Relaxed structures: HfZrTi2S4Se4

Hydrostatic pressure was applied to HfZrTi2S4Se4. The atoms and the lattice relaxed at each pressure.

HfZrTi2S4Se4 (C2/m), relaxed in SCAN+rVV10 (VASP):
{"group": "C2/m", "cell": {"a": 11.974, "b": 7.185, "c": 8.575, "beta": 133.47}, "sites": [["Hf", "2d", 0, 0.5, 0.5], ["S", "4i", 0.2149, 0.5, 0.1578], ["S", "4i", 0.218, 0, 0.1623], ["Se", "8j", 0.043, 0.2525, 0.3186], ["Ti", "4e", 0.25, 0.25, 0], ["Zr", "2c", 0, 0, 0.5]]}

HfZrTi2S4Se4 (C2/m), at 1 GPa, relaxed in r2SCAN+D3(BJ) (our DFT code):
{"group": "C2/m", "cell": {"a": 11.722, "b": 7.144, "c": 8.479, "beta": 133.05}, "sites": [["Hf", "2d", 0, 0.5, 0.5], ["S", "4i", 0.2119, 0.5, 0.1573], ["S", "4i", 0.2139, 0, 0.1604], ["Se", "8j", 0.046, 0.2517, 0.3184], ["Ti", "4e", 0.25, 0.25, 0], ["Zr", "2c", 0, 0, 0.5]]}

HfZrTi2S4Se4 (C2/m), at 1 GPa, relaxed in rVV10 (our DFT code):
{"group": "C2/m", "cell": {"a": 11.782, "b": 7.195, "c": 8.542, "beta": 132.83}, "sites": [["Hf", "2d", 0, 0.5, 0.5], ["S", "4i", 0.2116, 0.5, 0.1583], ["S", "4i", 0.2133, 0, 0.1611], ["Se", "8j", 0.0483, 0.2515, 0.3178], ["Ti", "4e", 0.25, 0.25, 0], ["Zr", "2c", 0, 0, 0.5]]}

HfZrTi2S4Se4 (C2/m), at 1 GPa, relaxed in SCAN+rVV10 (VASP):
{"group": "C2/m", "cell": {"a": 11.784, "b": 7.146, "c": 8.501, "beta": 133.22}, "sites": [["Hf", "2d", 0, 0.5, 0.5], ["S", "4i", 0.2125, 0.5, 0.1572], ["S", "4i", 0.2153, 0, 0.1614], ["Se", "8j", 0.0455, 0.2524, 0.319], ["Ti", "4e", 0.25, 0.25, 0], ["Zr", "2c", 0, 0, 0.5]]}

HfZrTi2S4Se4 (C2/m), at 1 GPa, relaxed in HSE06+D3(BJ) (our DFT code):
{"group": "C2/m", "cell": {"a": 11.392, "b": 7.044, "c": 8.323, "beta": 132.8}, "sites": [["Hf", "2d", 0, 0.5, 0.5], ["S", "4i", 0.2071, 0.5, 0.1555], ["S", "4i", 0.2084, 0, 0.1576], ["Se", "8j", 0.05, 0.2511, 0.3181], ["Ti", "4e", 0.25, 0.25, 0], ["Zr", "2c", 0, 0, 0.5]]}

HfZrTi2S4Se4 (C2/m), at 2 GPa, relaxed in r2SCAN+D3(BJ) (our DFT code):
{"group": "C2/m", "cell": {"a": 11.554, "b": 7.112, "c": 8.405, "beta": 132.78}, "sites": [["Hf", "2d", 0, 0.5, 0.5], ["S", "4i", 0.2098, 0.5, 0.157], ["S", "4i", 0.2118, 0, 0.1601], ["Se", "8j", 0.0481, 0.2517, 0.3184], ["Ti", "4e", 0.25, 0.25, 0], ["Zr", "2c", 0, 0, 0.5]]}

HfZrTi2S4Se4 (C2/m), at 2 GPa, relaxed in rVV10 (our DFT code):
{"group": "C2/m", "cell": {"a": 11.638, "b": 7.159, "c": 8.478, "beta": 132.64}, "sites": [["Hf", "2d", 0, 0.5, 0.5], ["S", "4i", 0.2096, 0.5, 0.1579], ["S", "4i", 0.2113, 0, 0.1607], ["Se", "8j", 0.0501, 0.2515, 0.3177], ["Ti", "4e", 0.25, 0.25, 0], ["Zr", "2c", 0, 0, 0.5]]}

HfZrTi2S4Se4 (C2/m), at 2 GPa, relaxed in SCAN+rVV10 (VASP):
{"group": "C2/m", "cell": {"a": 11.617, "b": 7.112, "c": 8.424, "beta": 132.92}, "sites": [["Hf", "2d", 0, 0.5, 0.5], ["S", "4i", 0.2103, 0.5, 0.1571], ["S", "4i", 0.2134, 0, 0.1613], ["Se", "8j", 0.0475, 0.2524, 0.3187], ["Ti", "4e", 0.25, 0.25, 0], ["Zr", "2c", 0, 0, 0.5]]}

HfZrTi2S4Se4 (C2/m), at 2 GPa, relaxed in HSE06+D3(BJ) (our DFT code):
{"group": "C2/m", "cell": {"a": 11.272, "b": 7.018, "c": 8.265, "beta": 132.63}, "sites": [["Hf", "2d", 0, 0.5, 0.5], ["S", "4i", 0.2055, 0.5, 0.1554], ["S", "4i", 0.2068, 0, 0.1574], ["Se", "8j", 0.0514, 0.2511, 0.318], ["Ti", "4e", 0.25, 0.25, 0], ["Zr", "2c", 0, 0, 0.5]]}

HfZrTi2S4Se4 (C2/m), at 3 GPa, relaxed in r2SCAN+D3(BJ) (our DFT code):
{"group": "C2/m", "cell": {"a": 11.407, "b": 7.09, "c": 8.344, "beta": 132.56}, "sites": [["Hf", "2d", 0, 0.5, 0.5], ["S", "4i", 0.2078, 0.5, 0.1565], ["S", "4i", 0.2098, 0, 0.1596], ["Se", "8j", 0.0499, 0.2517, 0.3186], ["Ti", "4e", 0.25, 0.25, 0], ["Zr", "2c", 0, 0, 0.5]]}

HfZrTi2S4Se4 (C2/m), at 3 GPa, relaxed in rVV10 (our DFT code):
{"group": "C2/m", "cell": {"a": 11.524, "b": 7.125, "c": 8.424, "beta": 132.52}, "sites": [["Hf", "2d", 0, 0.5, 0.5], ["S", "4i", 0.2079, 0.5, 0.1575], ["S", "4i", 0.2096, 0, 0.1602], ["Se", "8j", 0.0516, 0.2515, 0.3177], ["Ti", "4e", 0.25, 0.25, 0], ["Zr", "2c", 0, 0, 0.5]]}

HfZrTi2S4Se4 (C2/m), at 3 GPa, relaxed in SCAN+rVV10 (VASP):
{"group": "C2/m", "cell": {"a": 11.458, "b": 7.092, "c": 8.359, "beta": 132.67}, "sites": [["Hf", "2d", 0, 0.5, 0.5], ["S", "4i", 0.2084, 0.5, 0.1564], ["S", "4i", 0.2113, 0, 0.1608], ["Se", "8j", 0.0494, 0.2524, 0.3189], ["Ti", "4e", 0.25, 0.25, 0], ["Zr", "2c", 0, 0, 0.5]]}

HfZrTi2S4Se4 (C2/m), at 3 GPa, relaxed in HSE06+D3(BJ) (our DFT code):
{"group": "C2/m", "cell": {"a": 11.127, "b": 6.995, "c": 8.194, "beta": 132.4}, "sites": [["Hf", "2d", 0, 0.5, 0.5], ["S", "4i", 0.2035, 0.5, 0.155], ["S", "4i", 0.2049, 0, 0.1571], ["Se", "8j", 0.0535, 0.2511, 0.3183], ["Ti", "4e", 0.25, 0.25, 0], ["Zr", "2c", 0, 0, 0.5]]}

HfZrTi2S4Se4 (C2/m), at 4 GPa, relaxed in r2SCAN+D3(BJ) (our DFT code):
{"group": "C2/m", "cell": {"a": 11.31, "b": 7.054, "c": 8.296, "beta": 132.44}, "sites": [["Hf", "2d", 0, 0.5, 0.5], ["S", "4i", 0.2064, 0.5, 0.1564], ["S", "4i", 0.2084, 0, 0.1595], ["Se", "8j", 0.0512, 0.2517, 0.3184], ["Ti", "4e", 0.25, 0.25, 0], ["Zr", "2c", 0, 0, 0.5]]}

HfZrTi2S4Se4 (C2/m), at 4 GPa, relaxed in rVV10 (our DFT code):
{"group": "C2/m", "cell": {"a": 11.432, "b": 7.094, "c": 8.377, "beta": 132.45}, "sites": [["Hf", "2d", 0, 0.5, 0.5], ["S", "4i", 0.2062, 0.5, 0.1569], ["S", "4i", 0.208, 0, 0.1597], ["Se", "8j", 0.053, 0.2515, 0.3178], ["Ti", "4e", 0.25, 0.25, 0], ["Zr", "2c", 0, 0, 0.5]]}

HfZrTi2S4Se4 (C2/m), at 4 GPa, relaxed in SCAN+rVV10 (VASP):
{"group": "C2/m", "cell": {"a": 11.35, "b": 7.063, "c": 8.304, "beta": 132.5}, "sites": [["Hf", "2d", 0, 0.5, 0.5], ["S", "4i", 0.207, 0.5, 0.1563], ["S", "4i", 0.21, 0, 0.1608], ["Se", "8j", 0.0507, 0.2524, 0.3186], ["Ti", "4e", 0.25, 0.25, 0], ["Zr", "2c", 0, 0, 0.5]]}

HfZrTi2S4Se4 (C2/m), at 4 GPa, relaxed in HSE06+D3(BJ) (our DFT code):
{"group": "C2/m", "cell": {"a": 11.044, "b": 6.972, "c": 8.151, "beta": 132.33}, "sites": [["Hf", "2d", 0, 0.5, 0.5], ["S", "4i", 0.2022, 0.5, 0.1547], ["S", "4i", 0.2036, 0, 0.1568], ["Se", "8j", 0.0546, 0.2511, 0.3184], ["Ti", "4e", 0.25, 0.25, 0], ["Zr", "2c", 0, 0, 0.5]]}
